Computed properties of TiW3O8 (P2)

TiW3O8 was built from SnO2 (Pbcn) by replacing Sn by W, then replacing 25% of the W by Ti in an ordered pattern.

We optimised the atoms and lattice with plane-wave r2SCAN in VASP, keeping the symmetry. For comparison we relaxed it with the machine-learned potential CHGNet 0.3.0.

Computing times, on virtual CPUs of a shared AMD EPYC server
Method | k-points | One run
r2SCAN (VASP) | 7×6×7 | not given
OFR2 (VASP) | 7×6×7 | not given
HSE06 (VASP) | 4×3×4 | not given
CHGNet 0.3.0 | n/a | under 1 s on 1 CPU
PBEsol+DMFT (w2dynamics) | 8×8×6 | 14 min on 8 CPUs
One run is the wall time to compute the 12-atom cell from scratch, at fixed geometry with those k-points, plus any analysis of its bands, orbitals and charges, which differs between methods. DMFT's k-points and times are for primitive cells, which can have fewer atoms, and one run covers its bands and all the iterations of its loop.

The density of states is a broadened average over interpolated bands, and can be 20% or more from the value at the Fermi level itself.

Property | r2SCAN | CHGNet 0.3.0
Formation energy (eV/atom) | −2.299 | n/a
Volume per atom (Å³) | 10.91 | 11.88
Density of states within 0.4 eV of E_F (states/eV per atom) | 0.42 | n/a

It has no band gap in r2SCAN, and the states at the Fermi level are mainly W d and Ti d. Dynamical mean-field theory (PBEsol+DMFT in w2dynamics; U = 4.6 eV and J = 0.57 eV on Ti d; a static U of 8 eV on O p) describes the paramagnet at 600 K. Such results depend on U and J, and some true Mott insulators stay metals. The paramagnet is a Fermi liquid. It has a mass enhancement of 1.0 and no large unscreened d moment.

At 0 K, CHGNet 0.3.0 finds it unstable, with imaginary vibration at the zone centre (down to 46i cm⁻¹). Its r2SCAN energy of mixing from WO2 and TiO2 in the Pbcn structure is +82 meV/atom.

The crystal is monoclinic (P2). Its primitive cell in fractional coordinates:
a, b, c = 4.784, 5.668, 4.83 Å; α, β, γ = 90°, 91.53°, 90°
O 0.2378 0.1321 0.0975
O 0.7671 0.8574 0.912
O 0.2504 0.3588 0.592
O 0.7531 0.642 0.4062
O 0.7496 0.3588 0.908
O 0.2469 0.642 0.0938
O 0.7622 0.1321 0.4025
O 0.2329 0.8574 0.588
Ti 0 0.1407 0.75
W 0 0.8774 0.25
W 0.5 0.3874 0.25
W 0.5 0.6139 0.75